Crystal record: Tb5Co2C6 (R-3m)

The starting structure is that of Nd5Mn2B6 (R-3m), with Nd replaced by Tb, Mn replaced by Co, and B replaced by C.

Method
VASP relaxed the atoms and the lattice in PBE, with PBE PAW potentials (C, Co, Tb_3), a 520 eV cutoff, Gaussian smearing of 0.1 eV and 5×5×5 k-points along the computed cell's own vectors. The spins are collinear and spin–orbit coupling is left out, so no moment has an orbital part. An atom's moment is the part within a sphere round it, so the atoms' moments needn't add up to the cell's. In a test, such moments on V to Ni lay typically 0.2 to 0.4 μB from measured ordered moments. In a test, a search of spin orders like the one below ended with antiparallel spins for three in four known antiferromagnets, and with parallel ones for seven in eight ferromagnets.

Computing times, on virtual CPUs of a shared Intel Xeon server
Method | k-points | Work | Runs | Total CPU time
PBE (VASP) | 5×5×5 | 1 cell of 26 atoms, relaxed | 12 | 8.9 h
A total includes any relaxation, mostly from another method's geometry, and further runs for band edges, spin states, other properties or references, whose cells and meshes can differ.

A machine-learned potential finds that the relaxed structure, once disturbed, distorts and gains about 237 meV per atom or more. The 4f electrons of Tb are frozen in the core, as in Tb³⁺, so no computed moment includes theirs. By Hund's rules the free ion has 9 μB, from spin and orbit together, and a crystal's field can lower that. The PBE formation energy is against the pure elements, each relaxed by the same method, and has no fitted corrections. In a test on known compounds, such values lay typically 0.05 eV per atom from measured enthalpies, and over 0.18 in one case of ten.

Structure
The crystal is trigonal (R-3m). Its 26-atom cell in POSCAR format:
Tb5Co2C6
1.0
5.638 0 0
-2.819 -4.8827 0
2.819 1.6276 -15.1656
C Co Tb
12 4 10
Direct
0.0073 0.25 0.75
0.75 0.5073 0.75
0.4927 0.9927 0.75
0.75 0.9927 0.75
0.0073 0.5073 0.75
0.4927 0.25 0.75
0.5073 0.75 0.25
0.25 0.0073 0.25
0.9927 0.4927 0.25
0.25 0.4927 0.25
0.5073 0.0073 0.25
0.9927 0.75 0.25
0.4417 0.5583 0.6749
0.0583 0.9417 0.8251
0.9417 0.0583 0.1749
0.5583 0.4417 0.3251
0 0 0
0.3825 0.6175 0.8524
0.1175 0.8825 0.6476
0.7964 0.2036 0.6107
0.7036 0.2964 0.8893
0.5 0.5 0.5
0.8825 0.1175 0.3524
0.6175 0.3825 0.1476
0.2964 0.7036 0.1107
0.2036 0.7964 0.3893

Spin moments in μB, without the 4f electrons of Tb, in the same order of atoms:
PBE: 0.02 0.02 0.02 0.02 0.02 0.02 −0.02 −0.02 −0.02 −0.02 −0.02 −0.02 1.10 1.10 −1.10 −1.10 0.00 −0.02 −0.02 −0.02 −0.02 0.00 0.02 0.02 0.02 0.02

Results
Property | Method and value
Net spin moment of the 26-atom cell, without the 4f electrons of Tb | PBE gives 0.00 μB
Formation energy | PBE gives 0.415 eV/atom
Volume | PBE gives 16.06 Å³ per atom

In PBE the state given has antiparallel spins that cancel, and no gap or one of under 0.1 eV. Its spins started with sizes of 2.5 μB on Co. The cell was doubled to hold this order. The crystal was first relaxed from a start with parallel spins, and two other patterns of signs were then tried at that geometry. The lower lay 13 meV per atom of Co below the first state, so it was relaxed in its turn and is the one given. The first had parallel spins, with a net moment of 2.84 μB for this cell. An order that wasn't tried may lie lower. The relaxation kept the symmetry of the atoms and their starting spins. Any distortions of under 0.02 Å were then averaged out.

As the formation energy is positive, the crystal is unstable against its elements in this method.